Relaxed structures: Nb2Co3Ag

In Nb2Co3Ag, every Co atom was replaced by Ni, Cu or Ru. Each began in the structure of Nb2Co3Ag, and the atoms and the lattice relaxed within its symmetry.

Nb2Co3Ag (R-3m), spin-polarized, unstable to distortion according to a learned potential, relaxed in LDA (SIESTA) (doubtful):
{"group": "R-3m", "cell": {"a": 4.784, "c": 11.908}, "sites": [["Ag", "3a", 0, 0, 0], ["Co", "9d", 0, 0.5, 0.5], ["Nb", "6c", 0, 0, 0.3794]]}

Nb2Ni3Ag (R-3m), spin-polarized, relaxed in LDA (SIESTA) (doubtful):
{"group": "R-3m", "cell": {"a": 4.789, "c": 12.052}, "sites": [["Ag", "3a", 0, 0, 0], ["Nb", "6c", 0, 0, 0.3823], ["Ni", "9d", 0, 0.5, 0.5]]}

Nb2Cu3Ag (R-3m), relaxed in LDA (SIESTA):
{"group": "R-3m", "cell": {"a": 4.861, "c": 12.206}, "sites": [["Ag", "3a", 0, 0, 0], ["Cu", "9d", 0, 0.5, 0.5], ["Nb", "6c", 0, 0, 0.3796]]}

Nb2Ru3Ag (R-3m), unstable to distortion according to a learned potential, relaxed in LDA (SIESTA):
{"group": "R-3m", "cell": {"a": 5.081, "c": 12.415}, "sites": [["Ag", "3a", 0, 0, 0], ["Nb", "6c", 0, 0, 0.374], ["Ru", "9d", 0, 0.5, 0.5]]}

Nb2Ru3Ag (R-3m), held on the lattice of Nb2Co3Ag, relaxed in PBE (VASP):
{"group": "R-3m", "cell": {"a": 4.855, "c": 12.59}, "sites": [["Ag", "3a", 0, 0, 0], ["Nb", "6c", 0, 0, 0.3752], ["Ru", "9d", 0, 0.5, 0.5]]}

Nb2Ru3Ag (R-3m), held on the lattice of Nb2Co3Ag, relaxed in LDA (SIESTA):
{"group": "R-3m", "cell": {"a": 4.784, "c": 11.906}, "sites": [["Ag", "3a", 0, 0, 0], ["Nb", "6c", 0, 0, 0.3741], ["Ru", "9d", 0, 0.5, 0.5]]}
